Relaxed structures: O

In pure O, every O atom was replaced by C, N or S. Each began in the structure of O, and the atoms and the lattice relaxed within its symmetry.

O (I4/mmm), unstable to distortion according to a learned potential, relaxed in r2SCAN+D3(BJ) (our DFT code):
{"group": "I4/mmm", "cell": {"a": 2.35, "c": 7.584}, "sites": [["O", "4e", 0, 0, 0.4208]]}

O (I4/mmm), unstable to distortion according to a learned potential, relaxed in rVV10 (our DFT code):
{"group": "I4/mmm", "cell": {"a": 2.391, "c": 7.605}, "sites": [["O", "4e", 0, 0, 0.4195]]}

O (I4/mmm), unstable to distortion according to a learned potential, relaxed in LDA (VASP):
{"group": "I4/mmm", "cell": {"a": 2.289, "c": 7.304}, "sites": [["O", "4e", 0, 0, 0.4167]]}

O (I4/mmm), unstable to distortion according to a learned potential, relaxed in BEEF-vdW (VASP):
{"group": "I4/mmm", "cell": {"a": 2.458, "c": 7.977}, "sites": [["O", "4e", 0, 0, 0.4229]]}

O (I4/mmm), unstable to distortion according to a learned potential, relaxed in r2SCAN+D4 (VASP):
{"group": "I4/mmm", "cell": {"a": 2.348, "c": 7.496}, "sites": [["O", "4e", 0, 0, 0.4186]]}

O (I4/mmm), unstable to distortion according to a learned potential, relaxed in HSE06+D3(BJ) (our DFT code):
{"group": "I4/mmm", "cell": {"a": 2.326, "c": 8.08}, "sites": [["O", "4e", 0, 0, 0.4266]]}

O (I4/mmm), unstable to distortion according to a learned potential, relaxed in optB88-vdW (CP2K):
{"group": "I4/mmm", "cell": {"a": 2.384, "c": 7.573}, "sites": [["O", "4e", 0, 0, 0.4186]]}

S (I4/mmm), unstable to distortion according to a learned potential, relaxed in r2SCAN+D3(BJ) (our DFT code):
{"group": "I4/mmm", "cell": {"a": 3.045, "c": 9.612}, "sites": [["S", "4e", 0, 0, 0.4023]]}

S (I4/mmm), unstable to distortion according to a learned potential, relaxed in rVV10 (our DFT code):
{"group": "I4/mmm", "cell": {"a": 3.095, "c": 9.627}, "sites": [["S", "4e", 0, 0, 0.4011]]}

S (I4/mmm), unstable to distortion according to a learned potential, relaxed in LDA (VASP):
{"group": "I4/mmm", "cell": {"a": 2.971, "c": 9.229}, "sites": [["S", "4e", 0, 0, 0.3983]]}

S (I4/mmm), unstable to distortion according to a learned potential, relaxed in BEEF-vdW (VASP):
{"group": "I4/mmm", "cell": {"a": 3.125, "c": 10.415}, "sites": [["S", "4e", 0, 0, 0.4096]]}

S (I4/mmm), unstable to distortion according to a learned potential, relaxed in r2SCAN+D4 (VASP):
{"group": "I4/mmm", "cell": {"a": 3.044, "c": 9.635}, "sites": [["S", "4e", 0, 0, 0.4029]]}

S (I4/mmm), unstable to distortion according to a learned potential, relaxed in HSE06+D3(BJ) (VASP):
{"group": "I4/mmm", "cell": {"a": 2.967, "c": 9.581}, "sites": [["S", "4e", 0, 0, 0.4032]]}

S (I4/mmm), unstable to distortion according to a learned potential, relaxed in sX-LDA (VASP):
{"group": "I4/mmm", "cell": {"a": 2.97, "c": 9.529}, "sites": [["S", "4e", 0, 0, 0.4032]]}

S (I4/mmm), unstable to distortion according to a learned potential, relaxed in optB88-vdW (CP2K):
{"group": "I4/mmm", "cell": {"a": 3.082, "c": 9.625}, "sites": [["S", "4e", 0, 0, 0.401]]}
